Relaxed structures: SmCo2P2

A uniaxial stress strained SmCo2P2 along [001]. Positive strain is tensile. The atoms and the rest of the lattice relaxed, so that the only stress is the imposed one.

SmCo2P2 (I4/mmm), spin-polarized, relaxed in PBEsol (VASP):
{"group": "I4/mmm", "cell": {"a": 3.803, "c": 9.624}, "sites": [["Co", "4d", 0, 0.5, 0.25], ["P", "4e", 0, 0, 0.3685], ["Sm", "2a", 0, 0, 0]]}

SmCo2P2 (I4/mmm), spin-polarized, relaxed in BEEF-vdW (VASP):
{"group": "I4/mmm", "cell": {"a": 3.882, "c": 9.866}, "sites": [["Co", "4d", 0, 0.5, 0.25], ["P", "4e", 0, 0, 0.3648], ["Sm", "2a", 0, 0, 0]]}

SmCo2P2 (I4/mmm), -1.6% uniaxial strain along [001], spin-polarized, relaxed in PBEsol (VASP):
{"group": "I4/mmm", "cell": {"a": 3.818, "c": 9.469}, "sites": [["Co", "4d", 0, 0.5, 0.25], ["P", "4e", 0, 0, 0.3696], ["Sm", "2a", 0, 0, 0]]}

SmCo2P2 (I4/mmm), -1.6% uniaxial strain along [001], spin-polarized, relaxed in BEEF-vdW (VASP):
{"group": "I4/mmm", "cell": {"a": 3.895, "c": 9.709}, "sites": [["Co", "4d", 0, 0.5, 0.25], ["P", "4e", 0, 0, 0.3664], ["Sm", "2a", 0, 0, 0]]}

SmCo2P2 (I4/mmm), -0.8% uniaxial strain along [001], spin-polarized, relaxed in PBEsol (VASP):
{"group": "I4/mmm", "cell": {"a": 3.811, "c": 9.546}, "sites": [["Co", "4d", 0, 0.5, 0.25], ["P", "4e", 0, 0, 0.3691], ["Sm", "2a", 0, 0, 0]]}

SmCo2P2 (I4/mmm), -0.8% uniaxial strain along [001], spin-polarized, relaxed in BEEF-vdW (VASP):
{"group": "I4/mmm", "cell": {"a": 3.888, "c": 9.788}, "sites": [["Co", "4d", 0, 0.5, 0.25], ["P", "4e", 0, 0, 0.3656], ["Sm", "2a", 0, 0, 0]]}

SmCo2P2 (I4/mmm), +0.8% uniaxial strain along [001], spin-polarized, relaxed in PBEsol (VASP):
{"group": "I4/mmm", "cell": {"a": 3.795, "c": 9.7}, "sites": [["Co", "4d", 0, 0.5, 0.25], ["P", "4e", 0, 0, 0.3679], ["Sm", "2a", 0, 0, 0]]}

SmCo2P2 (I4/mmm), +0.8% uniaxial strain along [001], spin-polarized, relaxed in BEEF-vdW (VASP):
{"group": "I4/mmm", "cell": {"a": 3.876, "c": 9.946}, "sites": [["Co", "4d", 0, 0.5, 0.25], ["P", "4e", 0, 0, 0.3639], ["Sm", "2a", 0, 0, 0]]}

SmCo2P2 (I4/mmm), +1.6% uniaxial strain along [001], spin-polarized, relaxed in PBEsol (VASP):
{"group": "I4/mmm", "cell": {"a": 3.788, "c": 9.777}, "sites": [["Co", "4d", 0, 0.5, 0.25], ["P", "4e", 0, 0, 0.3672], ["Sm", "2a", 0, 0, 0]]}

SmCo2P2 (I4/mmm), +1.6% uniaxial strain along [001], spin-polarized, relaxed in BEEF-vdW (VASP):
{"group": "I4/mmm", "cell": {"a": 3.87, "c": 10.025}, "sites": [["Co", "4d", 0, 0.5, 0.25], ["P", "4e", 0, 0, 0.363], ["Sm", "2a", 0, 0, 0]]}

SmCo2P2 (I4/mmm), +1.6% uniaxial strain along [001], other dimensions held, spin-polarized, relaxed in PBEsol (VASP):
{"group": "I4/mmm", "cell": {"a": 3.803, "c": 9.777}, "sites": [["Co", "4d", 0, 0.5, 0.25], ["P", "4e", 0, 0, 0.3667], ["Sm", "2a", 0, 0, 0]]}

SmCo2P2 (I4/mmm), +1.6% uniaxial strain along [001], other dimensions held, spin-polarized, relaxed in BEEF-vdW (VASP):
{"group": "I4/mmm", "cell": {"a": 3.882, "c": 10.025}, "sites": [["Co", "4d", 0, 0.5, 0.25], ["P", "4e", 0, 0, 0.3626], ["Sm", "2a", 0, 0, 0]]}
